TaVGa2 (Amm2)

This crystal was built from TaGa (Cmcm) by replacing 50% of the Ta by V in an ordered pattern.

Method
Our DFT code relaxed the cell in r2SCAN, with our DFT code's soft PAW datasets, plane waves to 500 eV, Gaussian smearing of 0.1 eV. A copy was also relaxed with the hybrid HSE06 (our DFT code), PBEsol (our DFT code) and rev-vdW-DF2 (VASP).

Computing times, on virtual CPUs of a shared AMD EPYC server
Method | k-points | One run
r2SCAN (our DFT code) | 10×12×12 | 88 s on 1 CPU
r2SCAN (GPAW) | 10×12×12 | not given
PBEsol (our DFT code) | 10×12×12 | 58 s on 1 CPU
rev-vdW-DF2 (VASP) | 10×12×12 | not given
r2SCAN+SOC (our DFT code) | 10×12×12 | 2.1 min on 2 CPUs
MS-PBEl (VASP) | 10×12×12 | not given
HSE06 (our DFT code) | 8×10×10 | 65 s on 4 CPUs
PBEsol+DMFT (w2dynamics) | 12×10×12 | not given
One run is the wall time to compute the 4-atom cell from scratch, at fixed geometry with those k-points, plus any analysis of its bands, orbitals and charges, which differs between methods. DMFT's k-points and times are for primitive cells, which can have fewer atoms, and one run covers its bands and all the iterations of its loop.

The Fermi velocity is from interpolated bands, which at times puts it 10 to 20% too low. HSE06 tends to make a metal's bands too wide and its moments too large, so a GGA is often nearer to measurement. The density of states is a broadened average over interpolated bands, and can be 20% or more from the value at the Fermi level itself.

Structure
{"space_group": "Amm2 (No. 38)", "abc_angstrom": [3.726, 3.321, 9.906], "angles": [90, 90, 90], "sites": [["Ga", "2b", 0.5, 0, 0.5767], ["Ga", "2a", 0, 0, 0.4218], ["V", "2b", 0.5, 0, 0.8368], ["Ta", "2a", 0, 0, 0.1646]]}

Properties
Property | r2SCAN | HSE06 | PBEsol | rev-vdW-DF2
Formation energy (eV/atom) | −0.170 | −0.193 | −0.150 | −0.109
Volume per atom (Å³) | 15.32 | 15.35 | 15.09 | 15.39
Bulk modulus (GPa) | n/a | n/a | 167 | n/a
Density of states at E_F (states/eV per atom) | 0.32 | 0.22 | 0.37 | 0.36
Shear modulus (GPa) | n/a | n/a | 52 | n/a
Debye temperature from elasticity (K) | n/a | n/a | 306 | n/a
Highest phonon at Γ (cm⁻¹) | 312 | 313 | 313 | n/a
Mean Fermi velocity (10⁵ m/s) | 3.6 | 4.1 | 3.5 | 3.5

It has no band gap in r2SCAN, and the states at the Fermi level are mainly V d and Ta d. It has none in HSE06 either. The machine-learned potential PET-MAD-S 1.6 has no result, as it relaxes the parent to another structure. Dynamical mean-field theory (PBEsol+DMFT in w2dynamics; U = 4.9 eV and J = 0.64 eV on V d) describes the paramagnet at 600 K. Such results depend on U and J. The paramagnet is a Fermi liquid. It has a mass enhancement of 1.2 and no large unscreened d moment.

Stability
At 0 K, r2SCAN finds no imaginary vibration at the zone centre, though HSE06 finds it unstable against strain.